Relaxed structures: HfZrSi4

Biaxial strain was applied to HfZrSi4 in the (010) plane. Positive strain is tensile. Indices refer to the conventional cell of the ordered crystal (Pmma). The atoms and the rest of the lattice relaxed, so that the only stress is the imposed one.

HfZrSi4 (Pmma), -0.5% biaxial strain in the (010) plane, relaxed in PBE (VASP):
{"group": "Pmma", "cell": {"a": 3.653, "b": 3.706, "c": 14.619}, "sites": [["Hf", "2f", 0.25, 0.5, 0.604], ["Si", "2e", 0.25, 0, 0.4457], ["Si", "2e", 0.25, 0, 0.7473], ["Si", "2f", 0.25, 0.5, 0.2517], ["Si", "2f", 0.25, 0.5, 0.9464], ["Zr", "2e", 0.25, 0, 0.1064]]}

HfZrSi4 (Pmma), +0.5% biaxial strain in the (010) plane, relaxed in PBE (VASP):
{"group": "Pmma", "cell": {"a": 3.689, "b": 3.679, "c": 14.766}, "sites": [["Hf", "2f", 0.25, 0.5, 0.6044], ["Si", "2e", 0.25, 0, 0.4465], ["Si", "2e", 0.25, 0, 0.7477], ["Si", "2f", 0.25, 0.5, 0.2521], ["Si", "2f", 0.25, 0.5, 0.9473], ["Zr", "2e", 0.25, 0, 0.1069]]}

HfZrSi4 (Pmma), +1% biaxial strain in the (010) plane, relaxed in PBE (VASP):
{"group": "Pmma", "cell": {"a": 3.708, "b": 3.667, "c": 14.839}, "sites": [["Hf", "2f", 0.25, 0.5, 0.6046], ["Si", "2e", 0.25, 0, 0.4469], ["Si", "2e", 0.25, 0, 0.7479], ["Si", "2f", 0.25, 0.5, 0.2523], ["Si", "2f", 0.25, 0.5, 0.9477], ["Zr", "2e", 0.25, 0, 0.1072]]}

HfZrSi4 (Pmma), +1% biaxial strain in the (010) plane, other dimensions held, relaxed in PBE (VASP):
{"group": "Pmma", "cell": {"a": 3.708, "b": 3.692, "c": 14.839}, "sites": [["Hf", "2f", 0.25, 0.5, 0.6046], ["Si", "2e", 0.25, 0, 0.4468], ["Si", "2e", 0.25, 0, 0.7477], ["Si", "2f", 0.25, 0.5, 0.2522], ["Si", "2f", 0.25, 0.5, 0.9475], ["Zr", "2e", 0.25, 0, 0.1071]]}
